RhCuF6 (Cm)

This crystal was modelled from CoCuF6 (C2/m) by replacing Co by Rh, then rearranging the Rh and Cu atoms into a pattern of space group Cm.

Structure relaxed by r2SCAN+rVV10 in our DFT code. Also run on that structure: the hybrid HSE06 (our DFT code).

Computing times, on virtual CPUs of a shared AMD EPYC server
Method | k-points | One run
r2SCAN+rVV10 (our DFT code) | 5×5×4 | 4.3 min on 2 CPUs
r2SCAN+rVV10 (VASP) | 5×5×4 | not given
OFR2 (VASP) | 5×5×4 | not given
r2SCAN (our DFT code) | 5×5×4 | 2.8 min on 2 CPUs
HSE06 (our DFT code) | 5×5×4 | 2.6 min on 16 CPUs
One run is the wall time to compute the 24-atom cell from scratch, at fixed geometry with those k-points, plus any analysis of its bands, orbitals and charges, which differs between methods.

A machine-learned potential finds that this structure, once disturbed, distorts and gains at least 11 meV per atom. Bulk RhCuF6 (Cm order) was computed with parallel spins. At its relaxed geometry under rVV10, one antiparallel start ends within 15 meV per magnetic atom, so the true order is left open. That test may not hold for r2SCAN+rVV10, which finds much larger moments. In r2SCAN+rVV10 another ordering, of space group C2/m, lies 24 meV/atom lower.

The crystal is monoclinic, Cm (No. 8), with a = 9.756 Å, b = 8.150 Å, c = 7.719 Å, β = 113.4°. Its sites are F 2a (0.328, 0, 0.935), 2a (0.972, 0, 0.252), 2a (0.666, 0, 0.599), 2a (0.312, 0, 0.418), 2a (0.028, 0, 0.780), 2a (0.665, 0, 0.098), 4b (0.004, 0.346, 0.269), 4b (0.172, 0.152, 0.597), 4b (0.330, 0.347, 0.925), 4b (0.168, 0.155, 0.104), 4b (0.335, 0.347, 0.439), 4b (0.000, 0.348, 0.765); Rh 2a (0.339, 0, 0.187), 2a (0.004, 0, 0.518), 2a (0.996, 0, 0.014); Cu 2a (0.661, 0, 0.846), 2a (0.671, 0, 0.352), 2a (0.341, 0, 0.685).

Method | Band gap (eV) | Formation energy (eV/atom) | Spin moment per atom (μB) | Volume per atom (Å³)
r2SCAN+rVV10 | 0.10 | −1.709 | 0.25 | 11.74
HSE06 | 0.22 | n/a | 0.25 | n/a

The r2SCAN+rVV10 gap is so narrow that the bands may be crossed or inverted. With 7×7×6 k-points in place of 5×5×4, r2SCAN+rVV10 gives a band gap of 0.00 eV. PBEsol+DMFT in the program w2dynamics has no result, as its self-consistent loop didn't settle.